Relaxed structures: Cr2FeAl

Biaxial strain was applied to Cr2FeAl in the (001) plane. Positive strain is tensile. Indices refer to the conventional cell of the ordered crystal (Pmmm). On the tetragonal axes of the simpler crystal in which Al and Cr aren't told apart, (001) is of the type {100}. The atoms and the rest of the lattice relaxed, so that the only stress is the imposed one.

Cr2FeAl (Pmmm), spin-polarized, relaxed in PBEsol (our DFT code) (doubtful):
{"group": "Pmmm", "cell": {"a": 2.894, "b": 3.874, "c": 4.104}, "sites": [["Al", "1g", 0, 0.5, 0.5], ["Cr", "1a", 0, 0, 0], ["Cr", "1f", 0.5, 0.5, 0], ["Fe", "1d", 0.5, 0, 0.5]]}

Cr2FeAl (Pmmm), spin-polarized, relaxed in BLYP (VASP) (doubtful):
{"group": "Pmmm", "cell": {"a": 2.911, "b": 3.939, "c": 4.224}, "sites": [["Al", "1g", 0, 0.5, 0.5], ["Cr", "1a", 0, 0, 0], ["Cr", "1f", 0.5, 0.5, 0], ["Fe", "1d", 0.5, 0, 0.5]]}

Cr2FeAl (Pmmm), spin-polarized, relaxed in r2SCAN (our DFT code) (doubtful):
{"group": "Pmmm", "cell": {"a": 3.317, "b": 3.786, "c": 4.143}, "sites": [["Al", "1g", 0, 0.5, 0.5], ["Cr", "1a", 0, 0, 0], ["Cr", "1f", 0.5, 0.5, 0], ["Fe", "1d", 0.5, 0, 0.5]]}

Cr2FeAl (Pmmm), spin-polarized, relaxed in SCAN+rVV10 (VASP) (doubtful):
{"group": "Pmmm", "cell": {"a": 3.055, "b": 3.816, "c": 4.276}, "sites": [["Al", "1g", 0, 0.5, 0.5], ["Cr", "1a", 0, 0, 0], ["Cr", "1f", 0.5, 0.5, 0], ["Fe", "1d", 0.5, 0, 0.5]]}

Cr2FeAl (Pmmm), -2.4% biaxial strain in the (001) plane, spin-polarized, relaxed in PBEsol (our DFT code):
{"group": "Pmmm", "cell": {"a": 2.825, "b": 3.781, "c": 4.16}, "sites": [["Al", "1g", 0, 0.5, 0.5], ["Cr", "1a", 0, 0, 0], ["Cr", "1f", 0.5, 0.5, 0], ["Fe", "1d", 0.5, 0, 0.5]]}

Cr2FeAl (Pmmm), -2.4% biaxial strain in the (001) plane, spin-polarized, relaxed in r2SCAN (our DFT code) (doubtful):
{"group": "Pmmm", "cell": {"a": 2.93, "b": 3.827, "c": 4.303}, "sites": [["Al", "1g", 0, 0.5, 0.5], ["Cr", "1a", 0, 0, 0], ["Cr", "1f", 0.5, 0.5, 0], ["Fe", "1d", 0.5, 0, 0.5]]}

Cr2FeAl (Pmmm), -2.4% biaxial strain in the (001) plane, spin-polarized, relaxed in SCAN+rVV10 (VASP) (doubtful):
{"group": "Pmmm", "cell": {"a": 2.982, "b": 3.725, "c": 4.306}, "sites": [["Al", "1g", 0, 0.5, 0.5], ["Cr", "1a", 0, 0, 0], ["Cr", "1f", 0.5, 0.5, 0], ["Fe", "1d", 0.5, 0, 0.5]]}

Cr2FeAl (Pmmm), -1.2% biaxial strain in the (001) plane, spin-polarized, relaxed in PBEsol (our DFT code) (doubtful):
{"group": "Pmmm", "cell": {"a": 2.859, "b": 3.827, "c": 4.135}, "sites": [["Al", "1g", 0, 0.5, 0.5], ["Cr", "1a", 0, 0, 0], ["Cr", "1f", 0.5, 0.5, 0], ["Fe", "1d", 0.5, 0, 0.5]]}

Cr2FeAl (Pmmm), -1.2% biaxial strain in the (001) plane, spin-polarized, relaxed in SCAN+rVV10 (VASP) (doubtful):
{"group": "Pmmm", "cell": {"a": 3.018, "b": 3.77, "c": 4.291}, "sites": [["Al", "1g", 0, 0.5, 0.5], ["Cr", "1a", 0, 0, 0], ["Cr", "1f", 0.5, 0.5, 0], ["Fe", "1d", 0.5, 0, 0.5]]}

Cr2FeAl (Pmmm), +1.2% biaxial strain in the (001) plane, spin-polarized, relaxed in PBEsol (our DFT code) (doubtful):
{"group": "Pmmm", "cell": {"a": 2.929, "b": 3.92, "c": 4.071}, "sites": [["Al", "1g", 0, 0.5, 0.5], ["Cr", "1a", 0, 0, 0], ["Cr", "1f", 0.5, 0.5, 0], ["Fe", "1d", 0.5, 0, 0.5]]}

Cr2FeAl (Pmmm), +1.2% biaxial strain in the (001) plane, spin-polarized, relaxed in r2SCAN (our DFT code) (doubtful):
{"group": "Pmmm", "cell": {"a": 3.038, "b": 3.968, "c": 4.216}, "sites": [["Al", "1g", 0, 0.5, 0.5], ["Cr", "1a", 0, 0, 0], ["Cr", "1f", 0.5, 0.5, 0], ["Fe", "1d", 0.5, 0, 0.5]]}

Cr2FeAl (Pmmm), +1.2% biaxial strain in the (001) plane, spin-polarized, relaxed in SCAN+rVV10 (VASP) (doubtful):
{"group": "Pmmm", "cell": {"a": 3.092, "b": 3.862, "c": 4.158}, "sites": [["Al", "1g", 0, 0.5, 0.5], ["Cr", "1a", 0, 0, 0], ["Cr", "1f", 0.5, 0.5, 0], ["Fe", "1d", 0.5, 0, 0.5]]}

Cr2FeAl (Pmmm), +2.4% biaxial strain in the (001) plane, spin-polarized, relaxed in PBEsol (our DFT code) (doubtful):
{"group": "Pmmm", "cell": {"a": 2.964, "b": 3.967, "c": 4.036}, "sites": [["Al", "1g", 0, 0.5, 0.5], ["Cr", "1a", 0, 0, 0], ["Cr", "1f", 0.5, 0.5, 0], ["Fe", "1d", 0.5, 0, 0.5]]}

Cr2FeAl (Pmmm), +2.4% biaxial strain in the (001) plane, spin-polarized, relaxed in BLYP (VASP) (doubtful):
{"group": "Pmmm", "cell": {"a": 2.98, "b": 4.034, "c": 4.207}, "sites": [["Al", "1g", 0, 0.5, 0.5], ["Cr", "1a", 0, 0, 0], ["Cr", "1f", 0.5, 0.5, 0], ["Fe", "1d", 0.5, 0, 0.5]]}

Cr2FeAl (Pmmm), +2.4% biaxial strain in the (001) plane, spin-polarized, relaxed in r2SCAN (our DFT code) (doubtful):
{"group": "Pmmm", "cell": {"a": 3.074, "b": 4.015, "c": 4.183}, "sites": [["Al", "1g", 0, 0.5, 0.5], ["Cr", "1a", 0, 0, 0], ["Cr", "1f", 0.5, 0.5, 0], ["Fe", "1d", 0.5, 0, 0.5]]}

Cr2FeAl (Pmmm), +2.4% biaxial strain in the (001) plane, spin-polarized, relaxed in SCAN+rVV10 (VASP) (doubtful):
{"group": "Pmmm", "cell": {"a": 3.128, "b": 3.908, "c": 4.138}, "sites": [["Al", "1g", 0, 0.5, 0.5], ["Cr", "1a", 0, 0, 0], ["Cr", "1f", 0.5, 0.5, 0], ["Fe", "1d", 0.5, 0, 0.5]]}

Cr2FeAl (Pmmm), +2.4% biaxial strain in the (001) plane, other dimensions held, spin-polarized, relaxed in PBEsol (our DFT code) (doubtful):
{"group": "Pmmm", "cell": {"a": 2.964, "b": 3.967, "c": 4.104}, "sites": [["Al", "1g", 0, 0.5, 0.5], ["Cr", "1a", 0, 0, 0], ["Cr", "1f", 0.5, 0.5, 0], ["Fe", "1d", 0.5, 0, 0.5]]}

Cr2FeAl (Pmmm), +2.4% biaxial strain in the (001) plane, other dimensions held, spin-polarized, relaxed in r2SCAN (our DFT code) (doubtful):
{"group": "Pmmm", "cell": {"a": 3.074, "b": 4.015, "c": 4.271}, "sites": [["Al", "1g", 0, 0.5, 0.5], ["Cr", "1a", 0, 0, 0], ["Cr", "1f", 0.5, 0.5, 0], ["Fe", "1d", 0.5, 0, 0.5]]}

Cr2FeAl (Pmmm), +2.4% biaxial strain in the (001) plane, other dimensions held, spin-polarized, relaxed in SCAN+rVV10 (VASP) (doubtful):
{"group": "Pmmm", "cell": {"a": 3.128, "b": 3.908, "c": 4.276}, "sites": [["Al", "1g", 0, 0.5, 0.5], ["Cr", "1a", 0, 0, 0], ["Cr", "1f", 0.5, 0.5, 0], ["Fe", "1d", 0.5, 0, 0.5]]}
